Orthorhombic YCuAl2 from first principles

This crystal was modelled from YPdAl2 (Cmcm) by replacing Pd by Cu.

The geometry is from r2SCAN (500 eV cutoff) under symmetry constraints. Single-point runs followed with the hybrid HSE06. Values from PBEsol follow a separate relaxation.

Computing times, on virtual CPUs of a shared AMD EPYC server
Method | k-points | One run
r2SCAN | 10×10×6 | 74 s on 1 CPU
PBEsol | 10×10×6 | 37 s on 1 CPU
HSE06 | 8×8×5 | 44 s on 6 CPUs
One run is the wall time to compute the 8-atom cell from scratch, at fixed geometry with those k-points, plus any analysis of its bands, orbitals and charges, which differs between methods.

The resistivity is only the part that phonons cause in a perfect, ordered crystal, by the Boltzmann equation with harmonic phonons and no thermal expansion. In tests, half of 74 compounds measured 1.1 to 2 times r2SCAN's value, or 1.2 to 2.1 times PBEsol's, in part from their defects. A quarter measured more, carbides often several times as much, and a few about a third less than was computed. The mean over directions is the inverse of the mean conductivity, and is near a polycrystal's value. HSE06 tends to make a metal's bands too wide and its moments too large, so a GGA is often nearer to measurement. The density of states is a broadened average over interpolated bands, and can be 20% or more from the value at the Fermi level itself.

{"space_group": "Cmcm (No. 63)", "abc_angstrom": [4.172, 10.213, 6.794], "angles": [90, 90, 90], "sites": [["Al", "8f", 0, 0.6469, 0.0543], ["Y", "4c", 0, 0.067, 0.75], ["Cu", "4c", 0, 0.2134, 0.25]]}

At 0 K, PBEsol finds no imaginary vibration in a supercell of 144 atoms.

Property | r2SCAN | HSE06 | PBEsol
Formation energy (eV/atom) | −0.498 | n/a | −0.472
Volume per atom (Å³) | 18.09 | n/a | 17.69
Resistivity from phonons at 300 K (mean over directions), in μΩ cm | n/a | n/a | 34.7
Bulk modulus (GPa) | n/a | n/a | 92
Density of states at E_F (states/eV per atom) | 0.38 | 0.30 | 0.39

It has no band gap in r2SCAN. It has none in HSE06 either.